Relaxed structures: Hf2Si

One point defect at a time was put into Hf2Si: Si vacancy; Hf vacancy; H interstitial. The perfect cell has 24 atoms. Its lattice was held, and the atoms relaxed.

Hf2Si (I4/mcm), relaxed in LDA (VASP):
{"group": "I4/mcm", "cell": {"a": 6.453, "c": 5.117}, "sites": [["Hf", "8h", 0.1565, 0.3435, 0.5], ["Si", "4a", 0, 0, 0.25]]}

A neutral Si vacancy in Hf2Si (I4/mcm), 24-atom cell, relaxed in LDA (VASP):
{"group": "I422", "cell": {"a": 9.126, "c": 10.234}, "sites": [["Hf", "16k", 0.0907, 0.2479, 0.1271], ["Hf", "16k", 0.0957, 0.2504, 0.6252], ["Si", "2b", 0, 0, 0.5], ["Si", "4c", 0, 0.5, 0], ["Si", "4d", 0, 0.5, 0.25], ["Si", "4e", 0, 0, 0.2525]]}

A neutral Hf vacancy in Hf2Si (I4/mcm), 24-atom cell, relaxed in LDA (VASP):
{"group": "Imm2", "cell": {"a": 9.126, "b": 10.234, "c": 9.126}, "sites": [["Hf", "2a", 0, 0, 0.1609], ["Hf", "2a", 0, 0, 0.8424], ["Hf", "2b", 0, 0.5, 0.1394], ["Hf", "4c", 0.1563, 0, 0.5012], ["Hf", "4c", 0.1588, 0.5, 0.4971], ["Hf", "4d", 0, 0.2512, 0.6598], ["Hf", "4d", 0, 0.2512, 0.344], ["Hf", "8e", 0.1586, 0.2437, 0.0015], ["Si", "8e", 0.2468, 0.376, 0.7534], ["Si", "8e", 0.2468, 0.3758, 0.2475]]}

A neutral H interstitial in Hf2Si (I4/mcm), 24-atom cell, relaxed in LDA (VASP):
25
Lattice="0 6.4528 5.117 6.4528 0 5.117 0 6.4528 -5.117" pbc="T T T"
Hf 2.217 7.458 -2.553
Hf 1.046 2.198 0.007
Hf 2.201 5.427 -0.002
Hf 4.229 7.455 0.013
Hf 1.01 8.667 -0.003
Si 3.23 3.222 1.278
Si 6.452 6.453 1.277
Si 3.227 9.678 1.277
Hf 1.003 4.229 2.55
Hf 1.019 10.698 2.549
Hf 4.236 5.44 2.553
Hf 2.213 7.463 2.553
Hf 5.441 8.667 2.576
Hf 4.232 11.896 2.564
Si 3.205 3.234 3.829
Si 0.007 6.431 3.829
Si 6.45 6.452 3.836
Si 3.226 9.677 3.836
H 5.608 2.382 4.564
Hf 5.424 4.273 5.124
Hf 2.221 5.447 5.114
Hf 4.234 7.46 5.112
Hf 5.44 10.689 5.114
Si 6.448 6.457 6.395
Hf 5.444 8.67 7.666
